Relaxed structures: LaAuCu2

In LaAuCu2, a fraction x of the Cu atoms was replaced by Pt. Every composition used one cell of 8 atoms with 4 of these sites, and the atoms and the lattice relaxed.

La2Au2Cu3Pt (Cm), relaxed in PBEsol (GPAW):
{"group": "Cm", "cell": {"a": 10.329, "b": 4.458, "c": 6.658, "beta": 91.89}, "sites": [["Au", "2a", 0.1988, 0, 0.7373], ["Au", "2a", 0.2901, 0.5, 0.2668], ["Cu", "2a", 0.1115, 0.5, 0.5625], ["Cu", "2a", 0.1278, 0.5, 0.9322], ["Cu", "2a", 0.3812, 0, 0.4412], ["La", "2a", 0.0876, 0, 0.2439], ["La", "2a", 0.4051, 0.5, 0.7569], ["Pt", "2a", 0.3979, 0, 0.0591]]}

LaAuCuPt (Cmc21), relaxed in PBEsol (GPAW):
{"group": "Cmc2_1", "cell": {"a": 4.404, "b": 10.524, "c": 6.739}, "sites": [["Au", "4a", 0, 0.2102, 0.2469], ["Cu", "4a", 0, 0.3681, 0.5649], ["La", "4a", 0, 0.0847, 0.7471], ["Pt", "4a", 0, 0.405, 0.941]]}

La2Au2CuPt3 (Cm), relaxed in PBEsol (GPAW):
{"group": "Cm", "cell": {"a": 10.627, "b": 4.357, "c": 6.884, "beta": 90.69}, "sites": [["Au", "2a", 0.2083, 0, 0.7314], ["Au", "2a", 0.2817, 0.5, 0.2651], ["Cu", "2a", 0.1254, 0.5, 0.5663], ["La", "2a", 0.076, 0, 0.2449], ["La", "2a", 0.4147, 0.5, 0.7516], ["Pt", "2a", 0.1151, 0.5, 0.9401], ["Pt", "2a", 0.3767, 0, 0.0546], ["Pt", "2a", 0.4023, 0, 0.446]]}

LaAuPt2 (Cmcm), relaxed in PBEsol (GPAW):
{"group": "Cmcm", "cell": {"a": 4.293, "b": 10.817, "c": 7.032}, "sites": [["Au", "4c", 0, 0.22, 0.25], ["La", "4c", 0, 0.0749, 0.75], ["Pt", "8f", 0, 0.3844, 0.5582]]}
